Relaxed structures: YPd5Al2

Films of YPd5Al2 with (100) faces were cut to different thicknesses. Each has the bulk's composition, and bare surfaces. The in-plane lattice was held at the bulk's, and all atoms relaxed.

The (100) surface of YPd5Al2 (I4/mmm), 4.1 Å film, relaxed in r2SCAN:
16
Lattice="4.1103 0 0 -0.0001 14.8708 0 0 0 15.0428" pbc="T T F"
Al 2.054 3.738 6.387
Al 2.054 11.133 6.387
Pd 4.109 2.208 6.546
Y 2.054 7.435 6.462
Pd 4.109 12.663 6.546
Pd 4.109 5.181 6.612
Pd 4.109 9.69 6.612
Pd 2.054 0 6.813
Pd 4.109 7.435 8.23
Pd 2.054 2.254 8.431
Pd 2.054 12.617 8.431
Pd 2.054 5.227 8.497
Pd 2.054 9.644 8.497
Y 4.109 0 8.581
Al 4.109 3.697 8.656
Al 4.109 11.174 8.656

The (100) surface of YPd5Al2 (I4/mmm), 4.1 Å film, relaxed in PBEsol:
16
Lattice="4.0862 0 0 -0.0001 14.7574 0 0 0 15.0428" pbc="T T F"
Al 2.042 3.668 6.374
Y 2.042 7.379 6.414
Al 2.042 11.09 6.374
Pd 4.085 2.144 6.601
Pd 4.085 5.127 6.584
Pd 4.085 9.631 6.584
Pd 4.085 12.614 6.601
Pd 2.042 0 6.871
Pd 4.085 7.379 8.172
Pd 2.042 5.235 8.442
Pd 2.042 9.522 8.442
Pd 2.042 2.252 8.459
Pd 2.042 12.505 8.459
Y 4.085 0 8.628
Al 4.085 3.711 8.669
Al 4.085 11.046 8.669

The (100) surface of YPd5Al2 (I4/mmm), 6.1 Å film, relaxed in r2SCAN:
24
Lattice="4.1103 0 0 -0.0001 14.8708 0 0 0 17.0853" pbc="T T F"
Al 2.053 3.697 6.408
Al 2.053 11.173 6.408
Pd 4.109 2.249 6.495
Y 2.053 7.435 6.501
Pd 4.109 12.622 6.495
Pd 2.053 0 6.626
Pd 4.109 5.231 6.634
Pd 4.109 9.64 6.634
Y 4.109 0 8.543
Pd 2.053 2.17 8.543
Al 4.109 3.644 8.543
Pd 2.053 5.344 8.543
Pd 4.109 7.435 8.543
Pd 2.053 9.527 8.543
Al 4.109 11.227 8.543
Pd 2.053 12.701 8.543
Pd 2.053 0 10.459
Pd 4.109 5.231 10.451
Pd 4.109 9.64 10.451
Pd 4.109 2.249 10.591
Y 2.053 7.435 10.584
Pd 4.109 12.622 10.591
Al 2.053 3.697 10.677
Al 2.053 11.173 10.677

The (100) surface of YPd5Al2 (I4/mmm), 6.1 Å film, relaxed in PBEsol:
24
Lattice="4.0862 0 0 -0.0001 14.7574 0 0 0 17.0853" pbc="T T F"
Al 2.041 3.656 6.398
Al 2.041 11.101 6.398
Pd 4.084 2.204 6.511
Y 2.041 7.379 6.512
Pd 4.084 12.553 6.511
Pd 2.041 0 6.643
Pd 4.084 5.198 6.65
Pd 4.084 9.56 6.65
Y 4.084 0 8.543
Pd 2.041 2.141 8.543
Al 4.084 3.613 8.543
Pd 2.041 5.316 8.543
Pd 4.084 7.379 8.543
Pd 2.041 9.441 8.543
Al 4.084 11.145 8.543
Pd 2.041 12.616 8.543
Pd 2.041 0 10.442
Pd 4.084 5.198 10.435
Pd 4.084 9.56 10.435
Pd 4.084 2.204 10.574
Y 2.041 7.379 10.573
Pd 4.084 12.553 10.574
Al 2.041 3.656 10.687
Al 2.041 11.101 10.687

The (100) surface of YPd5Al2 (I4/mmm), 8.2 Å film, relaxed in r2SCAN:
32
Lattice="4.1103 0 0 -0.0001 14.8708 0 0 0 19.1277" pbc="T T F"
Al 2.053 3.649 6.361
Al 2.053 11.222 6.361
Pd 4.108 2.222 6.54
Y 2.053 7.435 6.463
Pd 4.108 12.649 6.54
Pd 2.053 0 6.637
Pd 4.108 5.193 6.571
Pd 4.108 9.678 6.571
Pd 4.108 7.435 8.387
Y 4.108 0 8.518
Pd 2.053 5.308 8.506
Pd 2.053 9.563 8.506
Pd 2.053 2.161 8.57
Al 4.108 3.709 8.554
Al 4.108 11.162 8.554
Pd 2.053 12.71 8.57
Pd 4.108 2.127 10.622
Al 2.053 3.727 10.574
Pd 4.108 5.274 10.558
Y 2.053 7.435 10.61
Pd 4.108 9.597 10.558
Al 2.053 11.144 10.574
Pd 4.108 12.744 10.622
Pd 2.053 0 10.741
Pd 4.108 7.435 12.49
Pd 2.053 2.243 12.557
Pd 2.053 5.213 12.588
Pd 2.053 9.657 12.588
Pd 2.053 12.628 12.557
Y 4.108 0 12.665
Al 4.108 3.787 12.766
Al 4.108 11.084 12.766

The (100) surface of YPd5Al2 (I4/mmm), 8.2 Å film, relaxed in PBEsol:
32
Lattice="4.0862 0 0 -0.0001 14.7574 0 0 0 19.1277" pbc="T T F"
Al 2.041 3.603 6.361
Al 2.041 11.154 6.361
Y 2.041 7.379 6.469
Pd 4.084 2.173 6.572
Pd 4.084 5.154 6.586
Pd 4.084 9.604 6.586
Pd 4.084 12.585 6.572
Pd 2.041 0 6.669
Pd 4.084 7.379 8.383
Y 4.084 0 8.544
Pd 2.041 5.28 8.501
Pd 2.041 9.477 8.501
Pd 2.041 2.127 8.586
Al 4.084 3.675 8.561
Al 4.084 11.082 8.561
Pd 2.041 12.63 8.586
Pd 4.084 5.252 10.542
Pd 4.084 9.506 10.542
Pd 4.084 2.098 10.627
Al 2.041 3.704 10.567
Y 2.041 7.379 10.583
Al 2.041 11.054 10.567
Pd 4.084 12.659 10.627
Pd 2.041 0 10.745
Pd 2.041 2.225 12.541
Pd 4.084 7.379 12.458
Pd 2.041 12.532 12.541
Pd 2.041 5.206 12.556
Pd 2.041 9.551 12.556
Y 4.084 0 12.659
Al 4.084 3.775 12.766
Al 4.084 10.982 12.766

The (100) surface of YPd5Al2 (I4/mmm), 10.2 Å film, relaxed in r2SCAN:
40
Lattice="4.1103 0 0 -0.0001 14.8708 0 0 0 21.1702" pbc="T T F"
Al 2.053 3.703 6.34
Al 2.053 11.168 6.34
Pd 4.108 2.267 6.494
Y 2.053 7.435 6.474
Pd 4.108 12.604 6.494
Pd 2.053 0 6.587
Pd 4.108 5.219 6.59
Pd 4.108 9.652 6.59
Pd 4.108 7.435 8.428
Y 4.108 0 8.457
Pd 2.053 2.173 8.509
Al 4.108 3.714 8.547
Al 4.108 11.157 8.547
Pd 2.053 12.698 8.509
Pd 2.053 5.311 8.552
Pd 2.053 9.56 8.552
Pd 2.053 0 10.585
Pd 4.108 2.129 10.585
Al 2.053 3.649 10.585
Pd 4.108 5.28 10.585
Y 2.053 7.435 10.585
Pd 4.108 9.591 10.585
Al 2.053 11.222 10.585
Pd 4.108 12.742 10.585
Al 4.108 3.714 12.623
Pd 2.053 5.311 12.618
Pd 2.053 9.56 12.618
Al 4.108 11.157 12.623
Y 4.108 0 12.713
Pd 2.053 2.173 12.661
Pd 4.108 7.435 12.743
Pd 2.053 12.698 12.661
Pd 2.053 0 14.583
Pd 4.108 5.219 14.58
Pd 4.108 9.652 14.58
Pd 4.108 2.267 14.677
Y 2.053 7.435 14.697
Pd 4.108 12.604 14.677
Al 2.053 3.703 14.83
Al 2.053 11.168 14.83

The (100) surface of YPd5Al2 (I4/mmm), 10.2 Å film, relaxed in PBEsol:
40
Lattice="4.0862 0 0 -0.0001 14.7574 0 0 0 21.1702" pbc="T T F"
Al 2.041 3.659 6.344
Al 2.04 11.099 6.344
Pd 4.084 2.223 6.53
Y 2.04 7.379 6.496
Pd 4.084 12.535 6.53
Pd 2.041 0 6.619
Pd 4.084 5.185 6.618
Pd 4.084 9.573 6.618
Pd 4.084 7.379 8.441
Y 4.084 0 8.477
Pd 2.041 2.142 8.526
Pd 2.04 12.616 8.526
Al 4.084 3.684 8.563
Pd 2.041 5.286 8.562
Pd 2.04 9.472 8.562
Al 4.084 11.073 8.563
Pd 2.041 0 10.585
Pd 4.084 2.098 10.585
Al 2.041 3.627 10.585
Pd 4.084 5.261 10.585
Y 2.041 7.379 10.585
Pd 4.084 9.496 10.585
Al 2.041 11.13 10.585
Pd 4.084 12.66 10.585
Pd 2.041 2.142 12.644
Al 4.084 3.684 12.607
Pd 2.041 5.286 12.609
Pd 2.041 9.472 12.609
Al 4.084 11.073 12.607
Pd 2.041 12.616 12.644
Y 4.084 0 12.693
Pd 4.084 7.379 12.73
Pd 2.041 0 14.551
Pd 4.084 2.223 14.64
Pd 4.084 5.185 14.552
Pd 4.084 9.573 14.552
Pd 4.084 12.535 14.64
Y 2.041 7.379 14.674
Al 2.041 3.659 14.827
Al 2.041 11.099 14.827
